Relaxed structures from a DFT study of Ge on S's site in CdS (P63mc)

They can include metastable forms and reference structures, such as a clean host or a free molecule. Learned potentials proposed many of the starting structures, and made any amorphous part.

A periodic cell (Cd48GeS47, charge -2), relaxed in r2SCAN+rVV10:
96
Lattice="0 0 13.4722 12.4308 7.1769 0 0 14.3539 0" pbc="T T T"
Cd 4.07 2.358 0.033
Cd 2.002 5.954 0.031
Cd 6.194 5.977 0.023
Cd 10.353 6.064 0.028
Cd 8.338 9.537 0.023
Cd 4.135 9.576 0.008
Cd 12.409 9.565 0.043
Cd 10.425 13.128 0.025
Cd 2.072 13.239 0.029
Cd 6.227 13.154 0.027
Cd 8.279 16.754 0.003
Cd 12.423 16.77 0.027
Ge 0.021 2.401 2.534
S 8.21 9.529 2.549
S 4.148 9.573 2.544
S 8.292 16.762 2.538
S 6.165 5.957 2.56
S 10.282 5.957 2.554
S 2.071 6.08 2.554
S 0.003 9.643 2.564
S 2.165 13.107 2.551
S 6.277 13.136 2.563
S 10.362 13.269 2.551
S 4.228 16.706 2.557
Cd 4.056 4.741 3.333
Cd 8.389 11.917 3.331
Cd 0.002 12.081 3.332
Cd 2.032 1.216 3.372
Cd 8.236 4.779 3.394
Cd 6.172 8.338 3.395
Cd 2.062 8.44 3.392
Cd 10.412 8.425 3.367
Cd 4.216 11.943 3.397
Cd 12.427 11.915 3.373
Cd 6.271 15.522 3.393
Cd 10.372 15.629 3.397
S 4.138 4.791 5.894
S 8.265 4.778 5.939
S 2.068 8.405 5.94
S 6.194 8.367 5.941
S 4.16 11.952 5.942
S 8.283 11.966 5.891
S 6.234 15.545 5.939
S 10.351 15.579 5.942
S 12.425 19.145 5.892
S 10.295 8.346 5.971
S 12.427 12.046 5.98
S 2.134 15.515 5.98
Cd 0.002 2.401 6.539
Cd 4.162 2.412 6.749
Cd 8.266 9.587 6.75
Cd 10.331 13.175 6.75
Cd 10.356 20.319 6.746
Cd 2.091 6.002 6.754
Cd 6.196 5.975 6.762
Cd 4.141 9.572 6.784
Cd 2.065 13.135 6.753
Cd 6.228 13.154 6.762
Cd 8.282 16.753 6.789
Cd 12.425 16.772 6.761
S 0 2.399 9.137
S 4.174 2.422 9.281
S 2.106 6.005 9.284
S 6.211 5.984 9.299
S 4.14 9.574 9.319
S 8.25 9.598 9.279
S 2.068 13.121 9.283
S 6.219 13.161 9.299
S 10.321 13.181 9.282
S 8.285 16.751 9.319
S 12.427 16.759 9.299
S 10.36 20.299 9.278
Cd 2.061 1.206 9.985
Cd 10.365 8.384 9.974
Cd 12.428 11.957 9.987
Cd 8.283 4.797 10.14
Cd 2.061 8.38 10.141
Cd 6.216 8.373 10.139
Cd 4.147 11.972 10.141
Cd 6.208 15.55 10.141
Cd 10.365 15.554 10.141
Cd 4.142 4.79 10.163
Cd 8.288 11.966 10.161
Cd 12.428 19.148 10.163
S -0.001 4.803 12.503
S 10.329 8.369 12.49
S 2.078 15.548 12.502
S 4.115 4.778 12.686
S 8.283 4.801 12.665
S 2.057 8.378 12.667
S 6.212 8.374 12.664
S 4.141 11.974 12.666
S 8.306 11.956 12.684
S 6.201 15.551 12.666
S 10.36 15.554 12.665
S 12.427 19.171 12.686

A periodic cell (Cd48GeS47, atomic moments summing to 1.1 μB), relaxed in r2SCAN+rVV10:
96
Lattice="0 0 13.4722 12.4308 7.1769 0 0 14.3539 0" pbc="T T T"
Cd 2.025 5.945 0.024
Cd 6.217 5.958 0.006
Cd 10.359 6.028 0.017
Cd 0.014 9.578 0.006
S 6.172 5.975 2.544
S 4.1 9.534 2.527
S 8.191 9.588 2.529
Ge 12.411 9.566 2.487
S 2.089 13.085 2.486
S 6.181 13.176 2.523
S 10.287 13.221 2.529
S 4.227 16.768 2.493
S 8.314 16.803 2.526
S 12.418 16.793 2.543
S 1.943 5.932 2.567
S 10.338 6.111 2.559
Cd 2.197 15.485 3.208
Cd 4.067 4.799 3.348
Cd 8.245 11.971 3.345
Cd 12.378 19.203 3.341
Cd 8.289 4.847 3.351
Cd 2.022 8.347 3.357
Cd 6.16 8.354 3.387
Cd 4.16 11.912 3.365
Cd 6.282 15.562 3.36
Cd 10.359 15.605 3.392
Cd 10.251 8.517 3.506
Cd 12.243 11.984 3.52
S 2.054 1.21 5.785
S 4.136 4.808 5.886
S 8.276 4.798 5.892
S 2.062 8.391 5.899
S 6.203 8.385 5.922
S 4.147 11.968 5.895
S 8.286 11.966 5.889
S 6.224 15.556 5.892
S 10.353 15.568 5.926
S 12.409 19.15 5.879
S 10.305 8.37 6.017
S 12.405 12.004 6.022
Cd 4.123 2.396 6.648
Cd 2.056 13.184 6.648
Cd 6.213 5.988 6.744
Cd 0.001 9.59 6.743
Cd 4.128 9.582 6.746
Cd 12.424 9.562 6.683
Cd 6.22 13.165 6.718
Cd 8.278 16.773 6.745
Cd 2.092 6.014 6.755
Cd 8.24 9.605 6.787
Cd 10.303 13.192 6.792
Cd 10.346 20.311 6.755
S 0.028 2.373 9.225
S 2.078 13.121 9.187
S 4.181 16.762 9.189
S 2.08 5.986 9.284
S 6.224 5.973 9.278
S 4.152 9.55 9.278
S 0.016 9.575 9.277
S 8.29 9.582 9.309
S 6.228 13.154 9.252
S 10.35 13.154 9.311
S 8.31 16.755 9.277
S 10.364 20.327 9.284
Cd 2.124 15.521 9.954
Cd 0.01 4.762 10.063
Cd 4.145 4.774 10.107
Cd 8.293 4.789 10.131
Cd 2.075 8.372 10.136
Cd 6.225 8.361 10.119
Cd 10.382 8.376 10.062
Cd 0.014 11.971 10.103
Cd 4.151 11.957 10.062
Cd 8.278 11.968 10.148
Cd 6.224 15.552 10.07
Cd 10.377 15.559 10.116
S 2.233 15.448 12.483
S 0.01 4.708 12.601
S 4.129 4.787 12.642
S 6.265 8.351 12.65
S 10.428 8.391 12.601
S 4.179 11.909 12.599
S 6.272 15.533 12.605
S 10.4 15.513 12.648
S 12.415 19.145 12.637
S 2.078 8.346 12.669
S 8.299 11.945 12.671
S 8.311 19.136 12.664
Cd 0.207 2.269 13.367
Cd 2.104 13.1 13.419
Cd 4.201 16.737 13.426
Cd 4.179 9.528 13.46
Cd 8.354 9.542 13.465
Cd 6.213 13.147 13.457
Cd 10.406 13.105 13.46
Cd 8.336 16.724 13.458

A periodic cell (Cd48GeS47, charge +2), relaxed in r2SCAN+rVV10:
96
Lattice="0 0 13.4722 12.4308 7.1769 0 0 14.3539 0" pbc="T T T"
Cd 10.355 13.137 0.061
Cd 2.053 13.159 0.063
Ge 1.931 3.497 1.531
S 4.01 2.474 2.459
S 2.08 5.809 2.462
S 6.348 6.046 2.467
S 4.086 9.606 2.499
S 8.307 9.619 2.489
S 6.188 13.14 2.47
S 8.295 16.651 2.497
S 12.42 16.71 2.477
S 10.417 20.299 2.484
S 10.545 12.947 2.584
S 1.995 13.414 2.586
Cd 2.041 8.379 3.346
Cd 6.191 8.454 3.307
Cd 0.077 11.927 3.332
Cd 4.046 12.049 3.309
Cd 8.301 12.027 3.34
Cd 10.398 15.404 3.309
Cd 6.208 15.493 3.34
Cd 8.347 19.05 3.299
Cd 4.347 4.895 3.384
Cd 1.605 1.479 3.495
Cd 0.01 4.216 3.491
Cd 10.022 8.159 3.503
S 6.23 8.372 5.836
S 4.133 11.959 5.834
S 10.364 15.532 5.832
S 6.2 15.554 5.847
S 8.303 19.134 5.831
S 4.174 4.79 5.878
S 2.076 8.336 5.853
S 10.4 8.387 5.941
S 0.003 11.928 5.855
S 8.265 11.966 5.863
S 2.017 1.209 5.963
S 12.414 11.894 5.958
Cd 4.142 2.394 6.685
Cd 2.077 5.95 6.684
Cd 6.26 5.987 6.699
Cd 4.156 9.567 6.663
Cd 8.268 9.583 6.706
Cd 2.064 13.126 6.679
Cd 6.191 13.154 6.695
Cd 10.331 13.162 6.682
Cd 8.302 16.744 6.66
Cd 12.429 16.715 6.694
Cd 10.373 20.297 6.696
Cd 0.006 2.388 6.941
S 2.11 5.994 9.219
S 6.253 6.003 9.226
S 4.154 9.589 9.199
S 8.275 9.594 9.232
S 2.07 13.126 9.213
S 6.206 13.141 9.227
S 10.344 13.174 9.213
S 8.315 16.738 9.195
S 12.418 16.739 9.226
S 4.182 16.762 9.221
S 10.369 20.299 9.226
S 12.425 9.556 9.473
Cd 4.186 4.803 10.03
Cd 0.005 4.884 10.014
Cd 2.083 8.403 10.004
Cd 2.174 15.487 10.019
Cd 6.256 15.537 10.005
Cd 8.291 19.111 10.045
Cd 10.256 8.303 10.055
Cd 6.203 8.395 10.052
Cd 0.01 11.943 10.071
Cd 4.137 11.959 10.079
Cd 8.292 11.986 10.062
Cd 10.359 15.546 10.085
Cd 0.018 2.4 12.609
S 4.199 4.808 12.582
S 0.032 4.881 12.595
S 10.322 8.339 12.625
S 6.221 8.399 12.592
S 2.099 8.465 12.552
S 0.032 11.964 12.609
S 4.111 11.999 12.618
S 8.317 11.976 12.604
S 2.176 15.522 12.596
S 6.317 15.51 12.551
S 10.385 15.5 12.623
S 8.309 19.117 12.589
Cd 2.161 6.114 13.309
Cd 4.315 16.742 13.303
Cd 6.272 6.011 13.402
Cd 4.175 9.612 13.432
Cd 8.274 9.601 13.419
Cd 6.218 13.13 13.398
Cd 8.344 16.741 13.433
Cd 12.426 16.745 13.409
Cd 10.379 20.287 13.414

A periodic cell (Cd48GeS47, charge +4), relaxed in r2SCAN+rVV10:
96
Lattice="0 0 13.4722 12.4308 7.1769 0 0 14.3539 0" pbc="T T T"
Cd 6.133 5.95 0.045
Ge 2.321 3.774 1.133
S 4.126 2.534 2.405
S 2.172 5.913 2.392
S 0.028 9.549 2.502
S 4.201 9.579 2.453
S 8.298 9.643 2.474
S 2.06 13.165 2.464
S 6.197 13.212 2.494
S 10.352 13.165 2.465
S 8.306 16.808 2.456
S 10.404 20.336 2.477
S 6.273 6.038 2.551
Cd 4.149 11.947 3.302
Cd 10.333 15.584 3.296
Cd 6.245 8.443 3.381
Cd 2.148 8.516 3.352
Cd 0.016 11.942 3.368
Cd 8.265 12.018 3.373
Cd 6.345 15.565 3.35
Cd 8.33 19.153 3.369
Cd 4.333 4.913 3.588
Cd 0.008 5.419 3.613
Cd 9.915 8.138 3.556
Cd 2.606 15.264 3.603
S 2.083 8.336 5.846
S 4.129 11.98 5.82
S 10.371 15.537 5.813
S 6.192 15.594 5.846
S 8.267 4.817 5.883
S 6.226 8.354 5.893
S 8.298 11.975 5.875
S 12.424 19.167 5.868
S 2.097 1.221 5.978
S 0.03 4.806 5.983
S 4.131 4.784 6.03
S 10.362 8.407 5.958
Cd 0.001 9.583 6.622
Cd 6.208 13.17 6.631
Cd 8.324 16.76 6.645
Cd 4.156 9.594 6.657
Cd 8.232 9.613 6.747
Cd 2.072 13.115 6.736
Cd 10.325 13.194 6.746
Cd 10.348 20.322 6.726
Cd 6.232 5.994 6.818
Cd 12.429 9.572 6.799
Cd 2.096 6.022 6.862
Cd 4.187 16.748 6.853
S 10.335 5.973 9.243
S 4.192 9.61 9.182
S 6.215 13.149 9.159
S 8.339 16.783 9.174
S 12.413 16.768 9.15
S 8.256 9.575 9.256
S 2.061 13.118 9.251
S 10.315 13.182 9.26
S 0.019 2.404 9.359
S 2.079 6.041 9.39
S 6.151 5.952 9.352
S 4.199 16.736 9.376
Cd 10.296 8.345 10.017
Cd 2.084 8.521 9.952
Cd 4.172 11.979 10.041
Cd 8.246 11.963 10.047
Cd 12.384 12.038 10.023
Cd 2.124 15.48 10.015
Cd 6.345 15.509 9.962
Cd 10.378 15.586 10.039
Cd 12.398 19.12 10.04
Cd 4.093 4.76 10.148
Cd 8.273 4.782 10.064
Cd 6.196 8.371 10.065
S 2.115 8.704 12.503
S 6.509 15.451 12.509
S 8.193 4.818 12.605
S 0.01 4.874 12.628
S 6.191 8.298 12.607
S 10.325 8.367 12.59
S 8.309 11.903 12.585
S 4.179 12.052 12.578
S 2.164 15.522 12.613
S 10.451 15.56 12.577
S 12.37 19.21 12.579
Cd 0.008 2.39 12.681
S 3.915 4.661 12.907
Cd 1.931 6.406 13.149
Cd 4.433 16.415 13.22
Cd 10.28 5.98 13.41
Cd 8.238 9.53 13.406
Cd 4.27 9.686 13.398
Cd 2.045 13.1 13.392
Cd 6.287 13.105 13.443
Cd 10.289 13.192 13.392
Cd 8.445 16.816 13.406
Cd 12.411 16.864 13.454

A periodic cell (Cd48GeS47, charge -1, atomic moments summing to 0.6 μB), relaxed in r2SCAN+rVV10:
96
Lattice="0 0 13.4722 12.4308 7.1769 0 0 14.3539 0" pbc="T T T"
Cd 2.037 5.983 0.036
Cd 6.201 5.979 0.02
Cd 10.371 6.075 0.03
Cd 8.382 9.545 0.042
Cd 0.009 9.582 0.015
Cd 4.178 9.573 0.008
Cd 6.23 13.167 0.014
Cd 10.401 13.153 0.001
Cd 4.132 16.731 0.037
Cd 8.306 16.773 0.003
S 4.183 9.546 2.542
Ge 12.42 9.646 2.496
S 2.121 12.993 2.5
S 6.234 13.152 2.549
S 10.25 13.311 2.521
S 8.236 16.793 2.535
S 12.425 16.757 2.549
S 2.013 6.029 2.56
S 6.144 5.955 2.555
S 10.309 5.998 2.565
S 8.339 9.508 2.577
S 4.084 16.681 2.562
Cd 4.042 4.739 3.335
Cd 8.314 11.915 3.336
Cd 12.268 12.021 3.347
Cd 1.946 15.376 3.292
Cd 12.39 19.164 3.337
Cd 8.239 4.817 3.382
Cd 6.248 8.345 3.374
Cd 2.087 8.41 3.371
Cd 4.213 11.915 3.4
Cd 6.195 15.551 3.363
Cd 10.316 15.664 3.399
Cd 10.479 8.375 3.564
S 4.137 4.8 5.885
S 8.265 4.793 5.928
S 2.071 8.409 5.916
S 6.203 8.374 5.923
S 4.153 11.965 5.935
S 8.28 11.969 5.891
S 12.416 12.033 5.933
S 2.078 15.538 5.881
S 6.22 15.553 5.907
S 10.344 15.588 5.935
S 12.416 19.146 5.889
S 10.309 8.349 6.085
Cd 0.006 2.427 6.642
Cd 4.133 2.404 6.687
Cd 2.079 6.008 6.722
Cd -0.001 9.589 6.747
Cd 2.057 13.16 6.721
Cd 6.225 13.169 6.748
Cd 10.329 13.183 6.739
Cd 6.196 5.986 6.76
Cd 4.145 9.575 6.763
Cd 8.24 9.604 6.778
Cd 8.264 16.763 6.767
Cd 10.351 20.287 6.787
S 0.024 2.417 9.206
S 4.178 2.422 9.229
S 2.108 6.011 9.259
S 6.213 5.991 9.301
S 0.012 9.578 9.288
S 4.161 9.57 9.302
S 8.283 9.592 9.312
S 2.071 13.125 9.253
S 6.228 13.173 9.289
S 10.327 13.185 9.275
S 8.286 16.767 9.302
S 10.366 20.327 9.319
Cd 0.007 4.82 10.007
Cd 2.098 15.551 9.978
Cd 4.139 4.785 10.139
Cd 8.282 4.802 10.146
Cd 2.08 8.384 10.133
Cd 6.23 8.377 10.15
Cd 10.391 8.398 10.062
Cd 0.005 11.964 10.148
Cd 4.158 11.97 10.109
Cd 6.209 15.564 10.128
Cd 10.365 15.569 10.118
Cd 8.288 11.973 10.158
S 0.012 4.843 12.527
S 2.171 15.505 12.5
S 10.451 8.426 12.594
S 4.172 11.958 12.638
S 10.369 15.568 12.645
S 4.124 4.781 12.669
S 8.304 4.824 12.674
S 2.091 8.391 12.663
S 6.266 8.379 12.679
S 8.304 11.952 12.683
S 6.234 15.564 12.657
S 12.419 19.157 12.674
Cd 0.181 2.44 13.438
Cd 2.087 13.174 13.449

A periodic cell (Cd48GeS47, charge +1, atomic moments summing to 1.6 μB), relaxed in r2SCAN+rVV10:
96
Lattice="0 0 13.4722 12.4308 7.1769 0 0 14.3539 0" pbc="T T T"
Ge 0.013 2.399 2.518
S 4.181 2.418 2.515
S 2.108 6.001 2.509
S 6.235 5.997 2.523
S 0.011 9.566 2.522
S 4.153 9.58 2.511
S 8.274 9.6 2.51
S 2.078 13.133 2.511
S 6.212 13.171 2.523
S 10.337 13.181 2.513
S 8.298 16.751 2.515
S 10.372 20.306 2.512
Cd 4.178 4.81 3.38
Cd 0.009 5.001 3.43
Cd 10.189 8.276 3.431
Cd 2.092 8.402 3.364
Cd 6.204 8.382 3.364
Cd 0.011 11.941 3.379
Cd 4.165 11.951 3.367
Cd 8.271 11.986 3.379
Cd 2.263 15.454 3.431
Cd 6.251 15.552 3.371
Cd 10.362 15.582 3.37
Cd 8.28 19.126 3.368
S 0 4.79 5.929
S 4.144 4.787 5.905
S 8.284 4.783 5.898
S 2.072 8.37 5.893
S 6.217 8.372 5.894
S 10.351 8.366 5.933
S 0.004 11.958 5.904
S 4.146 11.961 5.896
S 8.286 11.963 5.904
S 2.082 15.546 5.932
S 6.216 15.548 5.9
S 10.361 15.553 5.899
Cd 0 2.388 6.748
Cd 2.091 5.993 6.75
Cd 6.218 5.985 6.737
Cd 0.004 9.564 6.736
Cd 4.144 9.567 6.729
Cd 8.263 9.582 6.748
Cd 2.076 13.13 6.749
Cd 6.212 13.158 6.738
Cd 10.337 13.174 6.747
Cd 8.287 16.745 6.737
Cd 10.359 20.301 6.748
Cd 4.169 2.406 6.75
S 0.002 2.39 9.285
S 2.079 5.984 9.277
S 6.221 5.983 9.268
S 0.002 9.565 9.266
S 4.145 9.569 9.261
S 8.281 9.576 9.275
S 2.073 13.146 9.277
S 6.214 13.16 9.268
S 10.352 13.163 9.274
S 8.289 16.746 9.268
S 4.154 16.75 9.277
S 10.362 20.321 9.275
Cd -0.001 4.802 10.068
Cd 4.154 4.79 10.092
Cd 2.076 8.38 10.09
Cd 6.209 8.372 10.091
Cd 10.343 8.361 10.064
Cd 0.003 11.949 10.096
Cd 4.152 11.955 10.091
Cd 8.28 11.969 10.095
Cd 2.091 15.539 10.07
Cd 6.223 15.548 10.096
Cd 10.36 15.558 10.094
Cd 8.282 19.133 10.095
S -0.001 4.814 12.622
S 4.146 4.786 12.629
S 8.278 4.782 12.631
S 2.071 8.38 12.626
S 6.21 8.369 12.627
S 10.329 8.354 12.618
S 0.002 11.96 12.634
S 4.153 11.958 12.627
S 8.286 11.966 12.633
S 2.102 15.536 12.623
S 6.223 15.547 12.631
S 10.362 15.559 12.63
Cd 12.429 9.564 13.228
Cd 2.089 5.997 13.434
Cd 4.144 9.568 13.448
Cd 8.263 9.58 13.438
Cd 2.081 13.132 13.438
Cd 10.342 13.177 13.442
Cd 4.17 16.756 13.444
Cd 10.353 20.308 13.441
Cd 6.216 5.983 13.456
Cd 0.002 9.568 13.456
Cd 6.214 13.16 13.457
Cd 8.289 16.747 13.452

A periodic cell (Cd48GeS47, charge +3, atomic moments summing to 0.5 μB), relaxed in r2SCAN+rVV10:
96
Lattice="0 0 13.4722 12.4308 7.1769 0 0 14.3539 0" pbc="T T T"
Cd 10.337 13.167 0.045
Ge 1.171 3.821 1.531
S 2.048 5.902 2.386
S 4.065 9.534 2.447
S 4.139 2.439 2.539
S 6.227 6.025 2.484
S 10.366 5.985 2.484
S 8.247 9.646 2.517
S 6.145 13.148 2.509
S 2.02 13.162 2.461
S 8.263 16.735 2.452
S 12.354 16.74 2.514
S 10.281 13.184 2.573
Cd 6.149 8.421 3.314
Cd 4.087 11.911 3.315
Cd 6.241 15.533 3.326
Cd 8.265 19.103 3.276
Cd 4.21 4.845 3.384
Cd 1.994 8.466 3.364
Cd 8.195 12.021 3.434
Cd 10.281 15.586 3.409
Cd 12.415 19.126 3.359
Cd 9.891 8.145 3.554
Cd 2.432 15.321 3.555
Cd 12.222 12.108 3.654
S 6.205 8.378 5.836
S 4.126 11.958 5.84
S 6.213 15.529 5.849
S 8.276 19.124 5.811
S 4.13 4.802 5.887
S 2.048 8.332 5.865
S 8.295 11.977 5.94
S 10.336 15.529 5.921
S 12.426 19.144 5.865
S 2.039 1.213 5.978
S 10.358 8.39 5.968
S 12.423 11.948 6.091
Cd 6.237 5.99 6.667
Cd 4.13 9.565 6.668
Cd 8.224 9.587 6.73
Cd 2.069 13.112 6.724
Cd 6.186 13.149 6.715
Cd 4.197 16.76 6.685
Cd 8.261 16.756 6.71
Cd 12.41 16.753 6.673
Cd 10.33 20.282 6.683
Cd 2.118 5.994 6.806
Cd 12.411 9.543 6.889
Cd 10.306 13.191 6.858
S 4.185 2.418 9.208
S 6.265 5.996 9.197
S 4.152 9.559 9.194
S 8.234 9.613 9.247
S 2.074 13.102 9.239
S 6.216 13.17 9.24
S 8.278 16.733 9.237
S 12.394 16.757 9.201
S 10.361 20.294 9.206
S 2.132 6 9.349
S 10.371 13.143 9.388
S 12.426 9.524 9.483
Cd 0.053 4.829 9.996
Cd 10.179 8.281 10.022
Cd 2.048 8.46 9.998
Cd 4.172 11.931 10.039
Cd 2.234 15.46 10.012
Cd 4.252 4.782 10.053
Cd 6.193 8.36 10.064
Cd 8.243 11.975 10.123
Cd 6.221 15.545 10.082
Cd 10.347 15.588 10.082
Cd 8.293 19.115 10.06
Cd 12.419 19.124 10.072
Cd 12.387 9.442 12.382
S 2.028 8.55 12.544
S 4.217 4.774 12.594
S 6.195 8.368 12.597
S 10.219 8.35 12.591
S 4.183 12 12.575
S 8.307 11.988 12.649
S 2.145 15.516 12.579
S 10.37 15.505 12.614
S 6.195 15.563 12.613
S 8.314 19.116 12.591
S 12.423 19.156 12.603
S 0.12 4.75 12.961
Cd 2.322 6.229 13.209
Cd 6.287 5.987 13.427
Cd 4.163 9.629 13.378
Cd 2.088 13.114 13.382
Cd 8.296 16.72 13.385
Cd 10.359 20.322 13.416
Cd 4.16 2.407 13.469
Cd 8.201 9.62 13.453
Cd 6.229 13.189 13.453
Cd 12.35 16.787 13.462

A periodic cell (Cd48GeS47, charge +4), relaxed in r2SCAN+rVV10:
96
Lattice="0 0 13.4722 12.4308 7.1769 0 0 14.3539 0" pbc="T T T"
S 4.108 9.583 2.425
S 8.35 16.749 2.422
S 4.268 2.496 2.454
S 2.157 5.938 2.459
S 6.278 6.024 2.513
S 0.014 9.378 2.461
S 8.178 9.676 2.455
S 10.303 13.102 2.454
S 6.186 13.202 2.513
S 2.039 13.145 2.567
S 10.429 20.325 2.574
Cd 0.024 11.688 3.212
Cd 2.152 8.326 3.321
Cd 6.12 8.415 3.301
Cd 4.166 11.915 3.296
Cd 10.31 15.492 3.316
Cd 6.327 15.593 3.304
Cd 8.299 19.084 3.29
Cd 4.241 4.85 3.404
Cd 0.015 5.3 3.45
Cd 8.217 12.026 3.408
Cd 9.634 8.111 3.548
Cd 2.8 15.293 3.547
Ge 12.429 7.217 4.734
S 8.256 4.774 5.828
S 6.28 8.365 5.831
S 2.107 8.452 5.844
S 4.201 11.95 5.831
S 0.014 12.231 5.817
S 6.164 15.543 5.837
S 10.344 15.617 5.841
S 0.015 4.838 5.888
S 4.107 4.801 5.907
S 8.35 11.97 5.908
S 10.472 8.314 5.955
S 1.983 15.496 5.957
Cd 6.204 5.984 6.707
Cd 2.089 6.081 6.745
Cd 0.007 9.494 6.71
Cd 4.227 9.57 6.718
Cd 6.254 13.161 6.706
Cd 10.368 13.246 6.75
Cd 8.225 16.744 6.713
Cd 4.228 2.464 6.803
Cd 8.206 9.635 6.805
Cd 2.276 13.044 6.922
Cd 10.182 20.21 6.929
Cd 0.013 2.597 6.964
S 2.09 6.014 9.249
S 6.249 5.998 9.22
S 0.017 9.633 9.198
S 4.176 9.602 9.228
S 6.215 13.176 9.219
S 8.29 16.781 9.226
S 4.15 2.409 9.286
S 8.309 9.586 9.285
S 10.375 13.186 9.254
S 0.017 2.418 9.43
S 2.088 13.147 9.371
S 10.378 20.328 9.375
Cd 2.093 8.421 10.02
Cd 10.371 15.595 10.018
Cd 4.178 4.833 10.052
Cd 8.256 4.782 10.136
Cd 0.02 4.899 10.123
Cd 6.213 8.37 10.063
Cd 10.32 8.368 10.14
Cd 4.21 11.957 10.132
Cd 8.283 12.01 10.05
Cd 2.143 15.537 10.142
Cd 6.252 15.551 10.059
Cd 0.018 11.95 10.187
S 2.09 8.394 12.549
S 10.369 15.571 12.548
S 4.178 4.806 12.582
S 6.218 8.369 12.587
S 8.276 11.981 12.58
S 6.237 15.542 12.584
S 8.291 4.813 12.655
S 0.01 4.872 12.674
S 10.334 8.362 12.7
S 0.015 11.952 12.713
S 4.167 11.989 12.651
S 2.114 15.541 12.7
Cd 0.008 2.436 12.884
Cd 8.3 16.75 13.35
Cd 4.214 2.433 13.36
Cd 2.147 6.032 13.378
Cd 6.216 6.005 13.449
Cd 0.015 9.517 13.383
Cd 4.155 9.577 13.355
Cd 8.24 9.611 13.367
Cd 6.24 13.178 13.45
Cd 10.302 13.21 13.372
Cd 2.099 13.132 13.457
Cd 10.363 20.308 13.46

A periodic cell (Cd48GeS47, charge +4), relaxed in r2SCAN+rVV10:
96
Lattice="0 0 13.4722 12.4308 7.1769 0 0 14.3539 0" pbc="T T T"
Cd 0.014 9.664 0.045
Ge 0.19 14.169 0.968
S 4.129 9.559 2.439
S 1.989 13.151 2.353
S 8.312 16.745 2.45
S 10.441 20.32 2.434
S 4.121 2.415 2.483
S 2.132 5.984 2.48
S 6.261 5.99 2.49
S 0.023 9.547 2.547
S 8.296 9.613 2.458
S 6.2 13.183 2.5
S 10.361 13.155 2.472
Cd 6.2 8.398 3.284
Cd 4.243 11.862 3.346
Cd 6.248 15.598 3.296
Cd 10.344 15.558 3.338
Cd 8.271 19.084 3.347
Cd 4.201 4.804 3.37
Cd 2.119 8.37 3.371
Cd 8.28 11.994 3.352
Cd 12.425 19.012 3.515
Cd 0.031 5.321 3.571
Cd 9.86 8.107 3.596
Cd 2.594 15.248 3.645
S 6.239 8.395 5.806
S 4.101 11.998 5.841
S 6.175 15.568 5.815
S 4.149 4.773 5.873
S 2.046 8.412 5.882
S 8.323 11.974 5.852
S 10.384 15.585 5.856
S 8.316 19.153 5.853
S 0.046 4.793 5.975
S 10.375 8.372 5.982
S 0.004 12.003 5.979
S 2.056 15.526 6.018
Cd 6.217 6.004 6.631
Cd 4.164 9.568 6.64
Cd 6.235 13.167 6.606
Cd 8.262 16.723 6.64
Cd 2.164 6.053 6.733
Cd 8.249 9.611 6.723
Cd 10.36 13.21 6.692
Cd 4.173 2.415 6.771
Cd 12.427 9.6 6.837
Cd 12.418 16.768 6.787
Cd 10.332 20.311 6.811
Cd 2.077 13.115 6.874
S 6.264 13.199 9.137
S 2.125 6.045 9.244
S 6.213 6.003 9.16
S 4.166 9.521 9.166
S 8.253 9.629 9.242
S 10.356 13.225 9.213
S 8.278 16.71 9.171
S 4.157 2.433 9.291
S 0 9.666 9.326
S 10.339 20.306 9.333
S 12.42 9.585 9.427
S 2.126 13.122 9.404
Cd 4.299 11.891 9.916
Cd 8.208 19.08 9.95
Cd 0.017 4.946 9.977
Cd 2.076 8.433 10.045
Cd 6.223 8.357 10.041
Cd 10.233 8.352 10.01
Cd 8.299 12.028 10.04
Cd 6.226 15.547 10.047
Cd 4.179 4.842 10.063
Cd 2.145 15.542 10.05
Cd 10.354 15.599 10.058
Cd 12.427 19.207 10.16
Cd 12.375 9.658 12.473
S 4.501 11.751 12.467
S 8.092 18.974 12.493
S 4.08 4.777 12.598
S 0.041 4.901 12.551
S 6.298 8.289 12.576
S 10.302 8.299 12.605
S 2.03 8.469 12.592
S 8.413 11.987 12.575
S 6.147 15.494 12.584
S 10.419 15.652 12.599
S 2.051 15.449 12.707
S 0.033 12.245 12.878
Cd 2.563 12.973 13.104
Cd 9.937 5.906 13.344
Cd 4.148 2.417 13.417
Cd 6.146 5.932 13.44
Cd 2.099 6.085 13.415
Cd 4.21 9.406 13.387
Cd 8.273 9.624 13.387
Cd 10.419 13.261 13.406
Cd 8.245 16.616 13.402
Cd 6.379 13.151 13.46

A periodic cell (Cd24GeS23, charge +4), relaxed in r2SCAN+rVV10:
48
Lattice="8.2872 0 -6.7361 -4.1436 7.1769 -6.7361 4.1436 7.1769 6.7361" pbc="T T T"
Cd 4.136 5.014 -10.126
Cd 0.759 7.822 -9.234
S 4.169 4.875 -7.61
S 6.295 8.349 -7.434
S 2.043 8.335 -7.259
Cd -1.944 6.022 -6.792
Cd 4.192 9.527 -6.832
Cd 6.205 12.966 -6.817
Cd 6.253 5.923 -6.704
Cd 8.337 9.599 -6.602
Cd 2.162 5.914 -6.508
Cd 0.008 9.673 -6.484
Ge 6.716 1.511 -4.983
S 4.443 2.313 -4.425
S -2.053 6.081 -4.269
S 4.205 9.611 -4.293
S 6.229 5.999 -4.198
S 6.204 13.539 -4.248
S 8.251 9.722 -4.052
S 2.214 5.982 -4.026
S 0.093 9.685 -4.021
Cd 6.178 8.397 -3.368
Cd 4.169 11.893 -3.387
Cd 4.269 4.691 -3.325
Cd 0.032 4.995 -3.329
Cd 8.381 5.316 -3.279
Cd 2.21 8.424 -3.314
Cd 0.095 12.066 -3.203
Cd -1.598 8.19 -3.101
S 2.419 1.145 -1.128
Cd 0.249 2.355 -1.09
S 8.27 4.733 -0.886
S 4.282 12.02 -0.87
S 4.162 4.729 -0.832
S 0.056 4.784 -0.778
S 6.165 8.322 -0.816
S 2.092 8.427 -0.767
S 10.45 8.347 -0.659
S 0.095 11.993 -0.698
Cd 8.201 9.639 -0.409
Cd 2.153 6.015 -0.064
Cd 6.206 5.921 -0.026
Cd 4.15 9.639 -0.018
S 6.297 5.947 2.496
S 2.231 6.047 2.515
S 4.188 9.723 2.61
Cd 6.242 8.372 2.947
Cd 2.06 8.468 3.099
